Relaxed structures: PtTi

The crystal structure of PtTi was changed from P213 to CuPt type, P4/nmm, C2/m or Pnma. The composition was held, and the atoms and the lattice relaxed within each structure's symmetry.

PtTi (P213), relaxed in PBEsol:
{"group": "P2_13", "cell": {"a": 5.01}, "sites": [["Pt", "4a", 0.0908, 0.0908, 0.0908], ["Ti", "4a", 0.0932, 0.5932, 0.9068]]}

PtTi (R-3m), relaxed in PBEsol:
{"group": "R-3m", "cell": {"a": 2.835, "c": 13.204}, "sites": [["Pt", "3b", 0, 0, 0.5], ["Ti", "3a", 0, 0, 0]]}

PtTi (P4/mmm), relaxed in PBEsol:
{"group": "P4/mmm", "cell": {"a": 2.783, "c": 3.864}, "sites": [["Pt", "1d", 0.5, 0.5, 0.5], ["Ti", "1a", 0, 0, 0]]}

PtTi (C2/m), relaxed in PBEsol:
{"group": "C2/m", "cell": {"a": 9.274, "b": 2.778, "c": 4.789, "beta": 97.76}, "sites": [["Pt", "4i", 0.1272, 0, 0.3376], ["Ti", "4i", 0.1159, 0.5, 0.8326]]}

PtTi (C2/m), relaxed in r2SCAN:
{"group": "C2/m", "cell": {"a": 9.353, "b": 2.798, "c": 4.81, "beta": 97.41}, "sites": [["Pt", "4i", 0.1279, 0, 0.3342], ["Ti", "4i", 0.1156, 0.5, 0.8296]]}

PtTi (Pnma), relaxed in PBEsol:
{"group": "Pnma", "cell": {"a": 5.061, "b": 4.437, "c": 5.44}, "sites": [["Pt", "4c", 0.0818, 0.25, 0.867], ["Ti", "4c", 0.1345, 0.25, 0.3783]]}
